Relaxed structures: Li2IrO3

In Li2IrO3, one Ir atom in 6 was replaced by Rh, Hf or Bi. All runs used one cell of 36 atoms, in which the atoms and the lattice relaxed.

Li2IrO3 (C2/m), relaxed in r2SCAN:
{"group": "C2/m", "cell": {"a": 5.273, "b": 8.406, "c": 5.161, "beta": 110.39}, "sites": [["Ir", "4h", 0, 0.1545, 0.5], ["Li", "2a", 0, 0, 0], ["Li", "2d", 0, 0.5, 0.5], ["Li", "4g", 0, 0.3371, 0], ["O", "4i", 0.2422, 0.5, 0.2372], ["O", "8j", 0.2417, 0.3259, 0.7207]]}

Li2IrO3 (C2/m), relaxed in PBEsol:
{"group": "C2/m", "cell": {"a": 5.289, "b": 8.401, "c": 5.133, "beta": 110.33}, "sites": [["Ir", "4h", 0, 0.1552, 0.5], ["Li", "2a", 0, 0, 0], ["Li", "2d", 0, 0.5, 0.5], ["Li", "4g", 0, 0.3375, 0], ["O", "4i", 0.2414, 0.5, 0.2389], ["O", "8j", 0.2425, 0.3255, 0.7196]]}

Li2IrO3 (C2/m), relaxed in r2SCAN+D3(BJ)-ATM:
{"group": "C2/m", "cell": {"a": 5.257, "b": 8.387, "c": 5.132, "beta": 110.31}, "sites": [["Ir", "4h", 0, 0.1544, 0.5], ["Li", "2a", 0, 0, 0], ["Li", "2d", 0, 0.5, 0.5], ["Li", "4g", 0, 0.3369, 0], ["O", "4i", 0.2415, 0.5, 0.2363], ["O", "8j", 0.2414, 0.3261, 0.722]]}

Rh substituting for Ir in Li2IrO3 (C2/m), 1 in 6, relaxed in r2SCAN:
36
Lattice="-0.8549 -4.2069 -4.833 -0.8549 4.2069 -4.833 7.0241 0 -4.8697" pbc="T T T"
Ir 4.438 -1.299 -12.115
Ir 4.424 1.296 -12.118
O 0.045 -0.01 -10.837
O 5.314 0.006 -10.845
Li 3.543 -0.019 -9.69
Li 0.919 1.369 -9.713
Li 6.167 1.369 -9.668
Li 0.869 -1.367 -9.646
O 1.772 0.006 -8.536
O 1.768 -2.73 -8.335
O 4.397 -1.469 -8.344
O -0.852 -1.444 -8.34
O -0.856 1.463 -8.313
O 4.414 1.462 -8.341
O 1.784 2.736 -8.329
Ir 2.648 -1.299 -7.266
Li 0.031 -0.016 -7.256
Li 5.307 0.002 -7.288
Ir 2.662 1.296 -7.263
O 3.527 -2.745 -6.207
O 6.156 -1.471 -6.219
O 0.914 -1.444 -6.171
O 0.917 1.463 -6.198
O 6.173 1.477 -6.213
O 3.543 2.738 -6.204
O 3.544 -0.005 -5.995
Li -0.808 -1.367 -4.865
Li 4.398 -1.373 -4.857
Li 4.398 1.372 -4.857
Li 1.768 0.002 -4.829
O 0.017 -0.01 -3.674
O 5.252 -0.005 -3.719
Ir 0.886 -1.314 -2.423
Li 3.488 0.002 -2.427
Rh 0.886 1.325 -2.423
Li 0.004 0.002 -0.016

Rh substituting for Ir in Li2IrO3 (C2/m), 1 in 6, relaxed in PBEsol:
36
Lattice="-0.8648 -4.2071 -4.813 -0.8648 4.2071 -4.813 7.0319 0 -4.8366" pbc="T T T"
Ir 4.428 -1.304 -12.056
Ir 4.412 1.3 -12.058
O 0.03 -0.007 -10.8
O 5.312 0.006 -10.797
Li 0.898 1.364 -9.669
Li 0.845 -1.362 -9.6
Li 3.535 -0.021 -9.642
Li 6.172 1.364 -9.614
O 1.758 0.006 -8.486
O 1.754 -2.722 -8.289
O 4.385 -1.474 -8.296
O -0.877 -1.443 -8.304
O -0.886 1.46 -8.281
O 4.405 1.466 -8.294
O 1.77 2.727 -8.281
Li 5.317 0.002 -7.253
Ir 2.642 -1.304 -7.228
Li 0.019 -0.015 -7.223
Ir 2.658 1.3 -7.226
O 3.53 -2.741 -6.177
O 6.165 -1.48 -6.19
O 0.924 1.46 -6.166
O 6.181 1.485 -6.182
O 3.549 2.734 -6.175
O 0.915 -1.443 -6.143
O 3.547 -0.006 -5.969
Li -0.847 -4.2 -4.831
Li -0.807 -1.362 -4.847
Li 4.4 -1.37 -4.829
Li 1.75 0.007 -4.803
Li 4.4 1.366 -4.829
O 5.252 -0.006 -3.689
O 0.008 -0.007 -3.647
Ir 0.884 -1.331 -2.41
Li 3.482 0.002 -2.405
Rh 0.884 1.338 -2.41

Rh substituting for Ir in Li2IrO3 (C2/m), 1 in 6, relaxed in r2SCAN+D3(BJ)-ATM:
36
Lattice="-0.8583 -4.1963 -4.81 -0.8583 4.1963 -4.81 6.9964 0 -4.8367" pbc="T T T"
Ir 4.396 1.293 -12.052
Ir 4.409 -1.296 -12.049
O 0.032 -0.009 -10.776
O 5.286 0.006 -10.78
Li 0.899 1.367 -9.659
Li 0.863 -1.365 -9.601
Li 3.52 -0.016 -9.638
Li 6.141 1.367 -9.617
O 1.753 0.006 -8.496
O 1.755 -2.727 -8.297
O 4.379 -1.463 -8.304
O -0.855 -1.441 -8.304
O -0.856 1.459 -8.278
O 4.393 1.456 -8.3
O 1.772 2.733 -8.292
Ir 2.63 -1.296 -7.227
Li 0.022 -0.017 -7.219
Li 5.279 0.002 -7.243
Ir 2.643 1.293 -7.224
O 3.505 -2.741 -6.166
O 6.126 -1.464 -6.173
O 0.9 1.459 -6.161
O 6.143 1.469 -6.168
O 3.519 2.733 -6.161
O 0.898 -1.441 -6.135
O 3.527 -0.005 -5.958
Li -0.819 -1.365 -4.838
Li 4.378 -1.371 -4.828
Li 1.761 0.002 -4.803
Li 4.378 1.37 -4.828
O 0.011 -0.009 -3.662
O 5.229 -0.005 -3.698
Ir 0.88 -1.306 -2.409
Li 3.478 0.002 -2.412
Rh 0.88 1.318 -2.409
Li -0.001 0.002 -0.016

Hf substituting for Ir in Li2IrO3 (C2/m), 1 in 6, relaxed in r2SCAN:
36
Lattice="-0.8576 -4.2972 -4.8663 -0.8576 4.2972 -4.8663 6.999 0 -4.8948" pbc="T T T"
Ir 4.39 -1.313 -12.192
Ir 4.37 1.293 -12.196
O 5.259 2.719 -11.143
O 5.266 -2.738 -11.046
O 5.246 0.003 -10.909
Li 0.924 -1.342 -9.851
Li 3.522 -0.039 -9.752
Li 0.942 1.406 -9.767
Li 6.121 -1.342 -9.652
Li -1.643 -0.024 -9.694
Li 6.103 1.406 -9.736
O 1.799 0.003 -8.594
O 1.779 -2.738 -8.457
O -0.904 -1.379 -8.487
O 4.389 -1.528 -8.388
O -0.916 1.44 -8.4
O 4.428 1.501 -8.382
O 1.786 2.719 -8.36
Hf 0.023 -2.797 -7.304
Ir 2.655 -1.313 -7.311
Li 0.023 0.049 -7.304
Li 5.29 -0.016 -7.263
Ir 2.675 1.293 -7.307
Ir 0.023 2.817 -7.304
O 3.475 -2.796 -6.255
O 0.962 1.44 -6.208
O 3.513 2.769 -6.249
O 0.95 -1.379 -6.121
O 3.557 -0.027 -6.041
Li 4.38 -1.408 -4.885
Li 1.689 -0.024 -4.915
Li 4.38 1.395 -4.885
O 5.203 -0.027 -3.729
O 0.069 -0.003 -3.613
Li 3.47 -0.016 -2.508
O 1.692 -0.003 -1.262

Hf substituting for Ir in Li2IrO3 (C2/m), 1 in 6, relaxed in PBEsol:
36
Lattice="-0.8674 -4.2884 -4.8621 -0.8674 4.2884 -4.8621 6.9702 0 -4.8714" pbc="T T T"
Ir 4.361 -1.323 -12.166
Ir 4.333 1.298 -12.168
O 5.222 -2.74 -11.01
O 5.214 0.002 -10.891
Li 0.872 -1.342 -9.821
Li -1.661 -0.013 -9.675
Li 3.49 -0.045 -9.73
Li 0.881 1.396 -9.739
Li 6.099 1.396 -9.722
Li 6.108 -1.342 -9.64
O 1.766 0.002 -8.57
O 1.758 -2.74 -8.451
O -0.913 -1.377 -8.484
O 4.347 -1.53 -8.36
O -0.929 1.447 -8.39
O 4.396 1.498 -8.357
O 1.758 2.719 -8.336
Hf 0.005 -2.805 -7.295
Ir 2.62 -1.323 -7.295
Li 5.255 -0.016 -7.254
Li 0.005 0.051 -7.295
Ir 2.648 1.298 -7.293
Ir 0.005 2.836 -7.295
O 6.09 -1.57 -6.263
O 3.452 -2.791 -6.242
O 0.939 1.447 -6.199
O 3.501 2.758 -6.239
O 0.923 -1.377 -6.105
O 3.521 -0.032 -6.033
Li 4.358 -1.402 -4.868
Li 1.672 -0.013 -4.915
Li 4.358 1.385 -4.868
O 5.194 -0.032 -3.704
O 0.047 0.005 -3.626
Li 3.46 -0.016 -2.483
O 1.698 0.005 -1.239

Hf substituting for Ir in Li2IrO3 (C2/m), 1 in 6, relaxed in r2SCAN+D3(BJ)-ATM:
36
Lattice="-0.8583 -4.2837 -4.8424 -0.8583 4.2837 -4.8424 6.9718 0 -4.8649" pbc="T T T"
Ir 4.37 -1.311 -12.129
Ir 4.347 1.288 -12.132
O 5.228 2.715 -11.077
O 5.236 -2.737 -10.979
O 5.227 0.003 -10.847
Li 0.91 -1.335 -9.798
Li -1.662 -0.025 -9.658
Li 3.503 -0.036 -9.7
Li 0.921 1.399 -9.712
Li 6.086 1.399 -9.688
Li 6.097 -1.335 -9.602
O 1.78 0.003 -8.553
O -0.901 -1.37 -8.455
O 1.771 -2.737 -8.42
O -0.915 1.438 -8.365
O 4.368 -1.522 -8.348
O 4.409 1.491 -8.343
O 1.779 2.715 -8.323
Hf 0.018 -2.784 -7.267
Ir 2.637 -1.311 -7.271
Li 0.018 0.05 -7.267
Ir 2.66 1.288 -7.267
Ir 0.018 2.812 -7.267
Li 5.266 -0.016 -7.224
O 3.456 -2.792 -6.214
O 0.95 1.438 -6.17
O 3.497 2.762 -6.209
O 0.936 -1.37 -6.079
O 3.539 -0.029 -6.001
Li 4.362 -1.41 -4.857
Li 1.697 -0.025 -4.877
Li 4.362 1.393 -4.857
O 5.185 -0.029 -3.714
O 0.062 -0.001 -3.597
Li 3.458 -0.016 -2.491
O 1.69 -0.001 -1.253

Bi substituting for Ir in Li2IrO3 (C2/m), 1 in 6, relaxed in r2SCAN:
36
Lattice="-0.847 -4.3601 -4.8429 -0.847 4.3601 -4.8429 7.1635 0 -4.9155" pbc="T T T"
Ir 4.483 -1.307 -12.166
Ir 4.524 1.316 -12.168
O 5.454 2.738 -11.156
O 5.361 -2.709 -11.05
O 5.399 -0.007 -10.896
Li 6.21 1.443 -9.78
Li 3.646 0.026 -9.734
Li 1.083 1.443 -9.689
Li 6.161 -1.408 -9.561
Li -1.586 -0.012 -9.611
O 1.893 -0.007 -8.572
O 1.932 -2.709 -8.419
O 4.549 -1.538 -8.384
O -1.021 -1.392 -8.413
O -0.916 1.386 -8.386
O 4.529 1.563 -8.387
O 1.838 2.738 -8.312
Bi 0.065 -2.837 -7.276
Ir 2.81 -1.307 -7.303
Li 5.406 -0.024 -7.252
Li 0.065 0.078 -7.276
Ir 2.768 1.316 -7.301
Ir 0.065 2.798 -7.276
O 3.611 -2.797 -6.239
O 1.045 1.386 -6.167
O 3.591 2.822 -6.242
O 1.15 -1.392 -6.139
O 3.724 0.005 -6.063
O 0.849 4.263 -6.111
Li 1.978 2.952 -5.064
Li 4.493 -1.413 -4.891
Li 1.715 -0.012 -4.942
Li 4.493 1.437 -4.891
O 5.263 0.005 -3.72
O 0.128 -0.097 -3.599
Li 3.581 -0.024 -2.531

Bi substituting for Ir in Li2IrO3 (C2/m), 1 in 6, relaxed in PBEsol:
36
Lattice="-0.8477 -4.3644 -4.8239 -0.8477 4.3644 -4.8239 7.2044 0 -4.9023" pbc="T T T"
Ir 4.507 -1.311 -12.115
Ir 4.557 1.323 -12.125
O 5.507 2.736 -11.128
O 5.375 -2.701 -11
O 5.44 -0.006 -10.864
Li 3.673 0.021 -9.7
Li 1.12 1.454 -9.662
Li 6.225 1.454 -9.738
Li -1.589 -0.007 -9.573
Li 6.181 -1.408 -9.527
O 1.905 -0.006 -8.536
O 1.97 -2.701 -8.4
O 4.576 -1.542 -8.352
O -0.92 1.387 -8.338
O 4.544 1.573 -8.348
O 1.838 2.736 -8.272
Ir 2.838 -1.311 -7.285
Ir 2.789 1.323 -7.275
Bi 0.07 -2.836 -7.249
Li 5.439 -0.019 -7.222
Li 0.07 0.066 -7.249
Ir 0.07 2.788 -7.249
O 3.649 -2.791 -6.228
O 1.061 1.387 -6.16
O 3.617 2.822 -6.224
O 1.2 -1.384 -6.12
O 3.755 0.005 -6.053
O 0.857 4.229 -6.09
Li 2.012 2.956 -5.049
Li 4.52 -1.406 -4.876
Li 1.73 -0.007 -4.925
Li 4.52 1.436 -4.876
O 5.286 0.005 -3.699
O 0.132 -0.136 -3.584
O -0.212 2.98 -3.553
Li 3.602 -0.019 -2.531

Bi substituting for Ir in Li2IrO3 (C2/m), 1 in 6, relaxed in r2SCAN+D3(BJ)-ATM:
36
Lattice="-0.8534 -4.3488 -4.8161 -0.8534 4.3488 -4.8161 7.1216 0 -4.8716" pbc="T T T"
Ir 4.441 -1.305 -12.089
Ir 4.481 1.313 -12.089
O 5.399 2.736 -11.071
O 5.31 -2.708 -10.969
O 5.36 -0.009 -10.822
Li 3.61 0.03 -9.669
Li 6.196 1.429 -9.723
Li -1.625 -0.015 -9.567
Li 1.024 1.429 -9.616
Li 6.129 -1.4 -9.501
O 1.86 -0.009 -8.517
O 1.91 -2.708 -8.369
O -0.92 1.385 -8.352
O 4.515 -1.531 -8.33
O 4.495 1.554 -8.334
O 1.82 2.736 -8.268
Bi 0.049 -2.829 -7.233
Ir 2.779 -1.305 -7.249
Li 5.367 -0.024 -7.205
Li 0.049 0.078 -7.233
Ir 2.739 1.313 -7.25
Ir 0.049 2.796 -7.233
O 3.578 -2.795 -6.188
O 3.558 2.818 -6.192
O 1.117 -1.388 -6.088
O 1.018 1.385 -6.115
O 0.836 4.259 -6.069
O 3.686 0.005 -6.006
Li 1.944 2.948 -5.021
Li 4.463 -1.417 -4.853
Li 1.723 -0.015 -4.9
Li 4.463 1.438 -4.853
O 5.24 0.005 -3.7
O 0.116 -0.09 -3.582
O -0.166 2.961 -3.563
Li 3.559 -0.024 -2.501
